Relaxed structures: CsLiHgTe2

In CsLiHgTe2, a fraction x of the Cs atoms was replaced by Rb. Every composition used one cell of 10 atoms with 2 of these sites, and the atoms and the lattice relaxed.

CsLiHgTe2 (Cmme), relaxed in PBEsol (our DFT code):
{"group": "Cmme", "cell": {"a": 6.582, "b": 15.59, "c": 6.799}, "sites": [["Cs", "4g", 0, 0.25, 0.7208], ["Hg", "4d", 0, 0, 0.5], ["Li", "4a", 0.25, 0, 0], ["Te", "8m", 0, 0.1146, 0.2176]]}

CsLiHgTe2 (Cmme), relaxed in rev-vdW-DF2 (CP2K):
{"group": "Cmme", "cell": {"a": 6.643, "b": 15.695, "c": 6.982}, "sites": [["Cs", "4g", 0, 0.25, 0.7148], ["Hg", "4d", 0, 0, 0.5], ["Li", "4a", 0.25, 0, 0], ["Te", "8m", 0, 0.1141, 0.213]]}

CsRbLi2Hg2Te4 (Cmm2), relaxed in PBEsol (our DFT code):
{"group": "Cmm2", "cell": {"a": 6.501, "b": 15.479, "c": 6.782}, "sites": [["Cs", "2b", 0, 0.5, 0.722], ["Hg", "4e", 0, 0.2502, 0.4983], ["Li", "4c", 0.25, 0.25, 0.999], ["Rb", "2a", 0, 0, 0.2866], ["Te", "4e", 0, 0.1344, 0.7806], ["Te", "4e", 0, 0.3671, 0.2179]]}

CsRbLi2Hg2Te4 (Cmm2), relaxed in rev-vdW-DF2 (CP2K):
{"group": "Cmm2", "cell": {"a": 6.548, "b": 15.591, "c": 6.959}, "sites": [["Cs", "2b", 0, 0.5, 0.7137], ["Hg", "4e", 0, 0.2496, 0.4986], ["Li", "4c", 0.25, 0.25, 0.9997], ["Rb", "2a", 0, 0, 0.2874], ["Te", "4e", 0, 0.1348, 0.7865], ["Te", "4e", 0, 0.3667, 0.2147]]}

RbLiHgTe2 (Cmme), relaxed in PBEsol (our DFT code):
{"group": "Cmme", "cell": {"a": 6.409, "b": 15.358, "c": 6.763}, "sites": [["Hg", "4d", 0, 0, 0.5], ["Li", "4a", 0.25, 0, 0], ["Rb", "4g", 0, 0.25, 0.7151], ["Te", "8m", 0, 0.1183, 0.2197]]}

RbLiHgTe2 (Cmme), relaxed in rev-vdW-DF2 (CP2K):
{"group": "Cmme", "cell": {"a": 6.437, "b": 15.481, "c": 6.932}, "sites": [["Hg", "4d", 0, 0, 0.5], ["Li", "4a", 0.25, 0, 0], ["Rb", "4g", 0, 0.25, 0.7114], ["Te", "8m", 0, 0.1181, 0.2155]]}
